Relaxed structures: Sc2Si2O7

In Sc2Si2O7, a fraction x of the Sc atoms was replaced by In. Every composition used one cell of 11 atoms with 2 of these sites, and the atoms and the lattice relaxed.

In2Si2O7 (C2/m), relaxed in PBEsol (VASP):
{"group": "C2/m", "cell": {"a": 6.634, "b": 8.659, "c": 4.731, "beta": 102.63}, "sites": [["In", "4g", 0, 0.3076, 0], ["O", "2c", 0, 0, 0.5], ["O", "4i", 0.1075, 0.5, 0.2825], ["O", "8j", 0.2357, 0.1569, 0.2185], ["Si", "4i", 0.2219, 0, 0.4098]]}
